Relaxed structures: BaAg3Sn

In BaAg3Sn, one Ag atom in 15 (5-fold site) was replaced by Cu, Zn or Cd. All runs used one cell of 25 atoms, in which the atoms and the lattice relaxed.

BaAg3Sn (I4mm), relaxed in r2SCAN+D3(BJ):
{"group": "I4mm", "cell": {"a": 4.981, "c": 10.29}, "sites": [["Ag", "2a", 0, 0, 0.6316], ["Ag", "4b", 0, 0.5, 0.2546], ["Ba", "2a", 0, 0, 0.9999], ["Sn", "2a", 0, 0, 0.3651]]}

Cu substituting for Ag (5-fold site) in BaAg3Sn (I4mm), 1 in 15, relaxed in r2SCAN:
{"group": "I4", "cell": {"a": 11.154, "c": 10.351}, "sites": [["Ag", "4b", 0, 0.5, 0.2427], ["Ag", "8c", 0.0865, 0.1759, 0.2507], ["Ag", "8c", 0.0923, 0.2036, 0.745], ["Ag", "8c", 0.1134, 0.6968, 0.8626], ["Ba", "2a", 0, 0, 0.9905], ["Ba", "8c", 0.1029, 0.6978, 0.501], ["Cu", "2a", 0, 0, 0.3898], ["Sn", "2a", 0, 0, 0.6333], ["Sn", "8c", 0.1014, 0.7015, 0.1336]]}

Cu substituting for Ag (5-fold site) in BaAg3Sn (I4mm), 1 in 15, relaxed in PBEsol:
{"group": "I4", "cell": {"a": 11.006, "c": 10.21}, "sites": [["Ag", "4b", 0, 0.5, 0.2443], ["Ag", "8c", 0.0867, 0.177, 0.2504], ["Ag", "8c", 0.0915, 0.2039, 0.7473], ["Ag", "8c", 0.1148, 0.6965, 0.8623], ["Ba", "2a", 0, 0, 0.9896], ["Ba", "8c", 0.1024, 0.6981, 0.5004], ["Cu", "2a", 0, 0, 0.3891], ["Sn", "2a", 0, 0, 0.6333], ["Sn", "8c", 0.1018, 0.7013, 0.1321]]}

Cu substituting for Ag (5-fold site) in BaAg3Sn (I4mm), 1 in 15, relaxed in r2SCAN+D3(BJ):
{"group": "I4", "cell": {"a": 11.068, "c": 10.273}, "sites": [["Ag", "4b", 0, 0.5, 0.2433], ["Ag", "8c", 0.0868, 0.1766, 0.2508], ["Ag", "8c", 0.0921, 0.2038, 0.7457], ["Ag", "8c", 0.1139, 0.6967, 0.8628], ["Ba", "2a", 0, 0, 0.9905], ["Ba", "8c", 0.1028, 0.6978, 0.5008], ["Cu", "2a", 0, 0, 0.3897], ["Sn", "2a", 0, 0, 0.633], ["Sn", "8c", 0.1014, 0.7015, 0.1327]]}

Zn substituting for Ag (5-fold site) in BaAg3Sn (I4mm), 1 in 15, relaxed in r2SCAN:
{"group": "I4", "cell": {"a": 11.165, "c": 10.4}, "sites": [["Ag", "4b", 0, 0.5, 0.243], ["Ag", "8c", 0.0892, 0.1809, 0.2503], ["Ag", "8c", 0.0936, 0.2034, 0.7447], ["Ag", "8c", 0.1112, 0.6974, 0.8633], ["Ba", "2a", 0, 0, 0.9928], ["Ba", "8c", 0.1036, 0.6958, 0.5025], ["Sn", "2a", 0, 0, 0.635], ["Sn", "8c", 0.1011, 0.7015, 0.1332], ["Zn", "2a", 0, 0, 0.3813]]}

Zn substituting for Ag (5-fold site) in BaAg3Sn (I4mm), 1 in 15, relaxed in PBEsol:
{"group": "I4", "cell": {"a": 11.036, "c": 10.22}, "sites": [["Ag", "4b", 0, 0.5, 0.2447], ["Ag", "8c", 0.0895, 0.182, 0.2502], ["Ag", "8c", 0.0929, 0.2035, 0.7466], ["Ag", "8c", 0.1122, 0.6974, 0.8628], ["Ba", "2a", 0, 0, 0.9927], ["Ba", "8c", 0.1032, 0.6958, 0.5017], ["Sn", "2a", 0, 0, 0.6349], ["Sn", "8c", 0.1016, 0.7011, 0.1323], ["Zn", "2a", 0, 0, 0.3797]]}

Zn substituting for Ag (5-fold site) in BaAg3Sn (I4mm), 1 in 15, relaxed in r2SCAN+D3(BJ):
{"group": "I4", "cell": {"a": 11.081, "c": 10.32}, "sites": [["Ag", "4b", 0, 0.5, 0.2435], ["Ag", "8c", 0.0892, 0.1809, 0.2506], ["Ag", "8c", 0.0934, 0.2037, 0.7454], ["Ag", "8c", 0.1117, 0.6973, 0.8634], ["Ba", "2a", 0, 0, 0.9927], ["Ba", "8c", 0.1034, 0.6958, 0.502], ["Sn", "2a", 0, 0, 0.6348], ["Sn", "8c", 0.1011, 0.7014, 0.1323], ["Zn", "2a", 0, 0, 0.3819]]}

Cd substituting for Ag (5-fold site) in BaAg3Sn (I4mm), 1 in 15, relaxed in r2SCAN:
{"group": "I4", "cell": {"a": 11.227, "c": 10.449}, "sites": [["Ag", "4b", 0, 0.5, 0.2449], ["Ag", "8c", 0.0962, 0.7011, 0.8695], ["Ag", "8c", 0.1026, 0.2001, 0.7443], ["Ag", "8c", 0.1038, 0.206, 0.2454], ["Ba", "2a", 0, 0, 0.0026], ["Ba", "8c", 0.0999, 0.698, 0.5011], ["Cd", "2a", 0, 0, 0.3587], ["Sn", "2a", 0, 0, 0.6383], ["Sn", "8c", 0.099, 0.7004, 0.1351]]}

Cd substituting for Ag (5-fold site) in BaAg3Sn (I4mm), 1 in 15, relaxed in PBEsol:
{"group": "I4", "cell": {"a": 11.095, "c": 10.273}, "sites": [["Ag", "4b", 0, 0.5, 0.2461], ["Ag", "8c", 0.0947, 0.7014, 0.8695], ["Ag", "8c", 0.1036, 0.1998, 0.7448], ["Ag", "8c", 0.1047, 0.2069, 0.2468], ["Ba", "2a", 0, 0, 0.0013], ["Ba", "8c", 0.0998, 0.698, 0.5001], ["Cd", "2a", 0, 0, 0.3571], ["Sn", "2a", 0, 0, 0.637], ["Sn", "8c", 0.0985, 0.7005, 0.1346]]}

Cd substituting for Ag (5-fold site) in BaAg3Sn (I4mm), 1 in 15, relaxed in r2SCAN+D3(BJ):
{"group": "I4", "cell": {"a": 11.143, "c": 10.369}, "sites": [["Ag", "4b", 0, 0.5, 0.2453], ["Ag", "8c", 0.0962, 0.7011, 0.8698], ["Ag", "8c", 0.1025, 0.1999, 0.7446], ["Ag", "8c", 0.1036, 0.2057, 0.246], ["Ba", "2a", 0, 0, 0.0021], ["Ba", "8c", 0.1, 0.698, 0.5007], ["Cd", "2a", 0, 0, 0.3594], ["Sn", "2a", 0, 0, 0.637], ["Sn", "8c", 0.0991, 0.7004, 0.1345]]}
